Relaxed structures: Ge2SeTe

Biaxial strain was applied to Ge2SeTe in the (010) plane. Positive strain is tensile. Indices refer to the conventional cell of the ordered crystal (Cm). On the hexagonal axes of the simpler crystal in which Ge and Se aren't told apart, (010) is of the type {11-20}. The atoms and the rest of the lattice relaxed, so that the only stress is the imposed one.

Ge2SeTe (Cm), relaxed in LDA (GPAW):
{"group": "Cm", "cell": {"a": 7.075, "b": 4.009, "c": 6.916, "beta": 109.12}, "sites": [["Ge", "2a", 0.0045, 0, 0.0157], ["Ge", "2a", 0.4948, 0, 0.4831], ["Se", "2a", 0.2847, 0.5, 0.2619], ["Te", "2a", 0.279, 0, 0.7603]]}

Ge2SeTe (Cm), -2% biaxial strain in the (010) plane, relaxed in r2SCAN (VASP):
{"group": "Cm", "cell": {"a": 7.503, "b": 4.101, "c": 6.85, "beta": 108.16}, "sites": [["Ge", "2a", 0.4858, 0, 0.4812], ["Ge", "2a", 0.4912, 0.5, 0.0117], ["Se", "2a", 0.299, 0.5, 0.266], ["Te", "2a", 0.287, 0, 0.762]]}

Ge2SeTe (Cm), -2% biaxial strain in the (010) plane, relaxed in PBEsol (VASP):
{"group": "Cm", "cell": {"a": 7.043, "b": 4.085, "c": 6.838, "beta": 109.09}, "sites": [["Ge", "2a", 0.0033, 0.5, 0.5173], ["Ge", "2a", 0.494, 0.5, 0.9829], ["Se", "2a", 0.2173, 0, 0.7385], ["Te", "2a", 0.2225, 0.5, 0.2403]]}

Ge2SeTe (Cm), -2% biaxial strain in the (010) plane, relaxed in LDA (CP2K):
{"group": "Cm", "cell": {"a": 7.057, "b": 4.058, "c": 6.786, "beta": 108.98}, "sites": [["Ge", "2a", 0.0027, 0, 0.0171], ["Ge", "2a", 0.4933, 0, 0.4817], ["Se", "2a", 0.2864, 0.5, 0.2619], ["Te", "2a", 0.2805, 0, 0.7604]]}

Ge2SeTe (Cm), -1% biaxial strain in the (010) plane, relaxed in r2SCAN (VASP):
{"group": "Cm", "cell": {"a": 7.579, "b": 4.083, "c": 6.92, "beta": 108.16}, "sites": [["Ge", "2a", 0.4845, 0, 0.4814], ["Ge", "2a", 0.4899, 0.5, 0.0113], ["Se", "2a", 0.3006, 0.5, 0.2662], ["Te", "2a", 0.288, 0, 0.7621]]}

Ge2SeTe (Cm), -1% biaxial strain in the (010) plane, relaxed in PBEsol (VASP):
{"group": "Cm", "cell": {"a": 7.115, "b": 4.066, "c": 6.908, "beta": 109.09}, "sites": [["Ge", "2a", 0.0043, 0, 0.0166], ["Ge", "2a", 0.4949, 0, 0.4829], ["Se", "2a", 0.2849, 0.5, 0.2617], ["Te", "2a", 0.279, 0, 0.7599]]}

Ge2SeTe (Cm), -1% biaxial strain in the (010) plane, relaxed in LDA (CP2K):
{"group": "Cm", "cell": {"a": 7.129, "b": 4.04, "c": 6.855, "beta": 108.98}, "sites": [["Ge", "2a", 0.0012, 0, 0.0167], ["Ge", "2a", 0.4918, 0, 0.4819], ["Se", "2a", 0.2882, 0.5, 0.262], ["Te", "2a", 0.2818, 0, 0.7605]]}

Ge2SeTe (Cm), +1% biaxial strain in the (010) plane, relaxed in r2SCAN (VASP):
{"group": "Cm", "cell": {"a": 7.733, "b": 4.045, "c": 7.059, "beta": 108.16}, "sites": [["Ge", "2a", 0.482, 0, 0.4821], ["Ge", "2a", 0.4872, 0.5, 0.0104], ["Se", "2a", 0.3039, 0.5, 0.2663], ["Te", "2a", 0.2899, 0, 0.7622]]}

Ge2SeTe (Cm), +1% biaxial strain in the (010) plane, relaxed in PBEsol (VASP):
{"group": "Cm", "cell": {"a": 7.258, "b": 4.03, "c": 7.048, "beta": 109.09}, "sites": [["Ge", "2a", 0.0008, 0, 0.016], ["Ge", "2a", 0.4912, 0, 0.4835], ["Se", "2a", 0.2892, 0.5, 0.2616], ["Te", "2a", 0.2818, 0, 0.7599]]}

Ge2SeTe (Cm), +1% biaxial strain in the (010) plane, relaxed in LDA (CP2K):
{"group": "Cm", "cell": {"a": 7.273, "b": 4.003, "c": 6.993, "beta": 108.98}, "sites": [["Ge", "2a", 0.4888, 0, 0.4819], ["Ge", "2a", 0.4984, 0.5, 0.0155], ["Se", "2a", 0.2916, 0.5, 0.2626], ["Te", "2a", 0.2842, 0, 0.7611]]}

Ge2SeTe (Cm), +2% biaxial strain in the (010) plane, relaxed in r2SCAN (VASP):
{"group": "Cm", "cell": {"a": 7.809, "b": 4.027, "c": 7.129, "beta": 108.16}, "sites": [["Ge", "2a", 0.4808, 0, 0.4822], ["Ge", "2a", 0.486, 0.5, 0.01], ["Se", "2a", 0.3054, 0.5, 0.2665], ["Te", "2a", 0.2908, 0, 0.7624]]}

Ge2SeTe (Cm), +2% biaxial strain in the (010) plane, relaxed in PBEsol (VASP):
{"group": "Cm", "cell": {"a": 7.33, "b": 4.013, "c": 7.118, "beta": 109.09}, "sites": [["Ge", "2a", 0.4895, 0, 0.4837], ["Ge", "2a", 0.4989, 0.5, 0.0155], ["Se", "2a", 0.2913, 0.5, 0.2618], ["Te", "2a", 0.2833, 0, 0.76]]}

Ge2SeTe (Cm), +2% biaxial strain in the (010) plane, relaxed in LDA (GPAW):
{"group": "Cm", "cell": {"a": 7.225, "b": 3.974, "c": 7.051, "beta": 109.15}, "sites": [["Ge", "2a", 0.0005, 0, 0.0152], ["Ge", "2a", 0.4909, 0, 0.4838], ["Se", "2a", 0.2895, 0.5, 0.2618], ["Te", "2a", 0.2822, 0, 0.7602]]}

Ge2SeTe (Cm), +2% biaxial strain in the (010) plane, other dimensions held, relaxed in r2SCAN (VASP):
{"group": "Cm", "cell": {"a": 7.809, "b": 4.063, "c": 7.129, "beta": 108.16}, "sites": [["Ge", "2a", 0.4805, 0, 0.4819], ["Ge", "2a", 0.4854, 0.5, 0.0098], ["Se", "2a", 0.3059, 0.5, 0.2667], ["Te", "2a", 0.2912, 0, 0.7625]]}

Ge2SeTe (Cm), +2% biaxial strain in the (010) plane, other dimensions held, relaxed in PBEsol (VASP):
{"group": "Cm", "cell": {"a": 7.33, "b": 4.048, "c": 7.118, "beta": 109.09}, "sites": [["Ge", "2a", 0.4893, 0, 0.4834], ["Ge", "2a", 0.4981, 0.5, 0.0152], ["Se", "2a", 0.2919, 0.5, 0.2621], ["Te", "2a", 0.2836, 0, 0.7602]]}

Ge2SeTe (Cm), +2% biaxial strain in the (010) plane, other dimensions held, relaxed in LDA (CP2K):
{"group": "Cm", "cell": {"a": 7.345, "b": 4.022, "c": 7.063, "beta": 108.98}, "sites": [["Ge", "2a", 0.487, 0, 0.4816], ["Ge", "2a", 0.4961, 0.5, 0.0148], ["Se", "2a", 0.294, 0.5, 0.2631], ["Te", "2a", 0.2858, 0, 0.7614]]}
